Relaxed structures: Hf2NbO6

A uniaxial stress strained Hf2NbO6 along [0001]. Positive strain is tensile. Indices refer to the conventional cell of the ordered crystal (P-3m1). On the cubic axes of the simpler crystal in which Nb and Hf aren't told apart, [0001] is of the type <111>. The atoms and the rest of the lattice relaxed, so that the only stress is the imposed one.

Hf2NbO6 (P-3m1), -1.2% uniaxial strain along [0001], relaxed in PBE (VASP):
{"group": "P-3m1", "cell": {"a": 3.579, "c": 8.689}, "sites": [["Hf", "2d", "1/3", "2/3", 0.332], ["Nb", "1a", 0, 0, 0], ["O", "2c", 0, 0, 0.2488], ["O", "2d", "1/3", "2/3", 0.0794], ["O", "2d", "1/3", "2/3", 0.5838]]}

Hf2NbO6 (P-3m1), -2.4% uniaxial strain along [0001], relaxed in PBE (VASP):
{"group": "P-3m1", "cell": {"a": 3.597, "c": 8.584}, "sites": [["Hf", "2d", "1/3", "2/3", 0.3319], ["Nb", "1a", 0, 0, 0], ["O", "2c", 0, 0, 0.2498], ["O", "2d", "1/3", "2/3", 0.0778], ["O", "2d", "1/3", "2/3", 0.5847]]}

Hf2NbO6 (P-3m1), -3.6% uniaxial strain along [0001], relaxed in PBE (VASP):
{"group": "P-3m1", "cell": {"a": 3.614, "c": 8.478}, "sites": [["Hf", "2d", "1/3", "2/3", 0.3318], ["Nb", "1a", 0, 0, 0], ["O", "2c", 0, 0, 0.251], ["O", "2d", "1/3", "2/3", 0.0762], ["O", "2d", "1/3", "2/3", 0.5857]]}

Hf2NbO6 (P-3m1), -3.6% uniaxial strain along [0001], other dimensions held, relaxed in PBE (VASP):
{"group": "P-3m1", "cell": {"a": 3.562, "c": 8.478}, "sites": [["Hf", "2d", "1/3", "2/3", 0.3318], ["Nb", "1a", 0, 0, 0], ["O", "2c", 0, 0, 0.2501], ["O", "2d", "1/3", "2/3", 0.0772], ["O", "2d", "1/3", "2/3", 0.585]]}
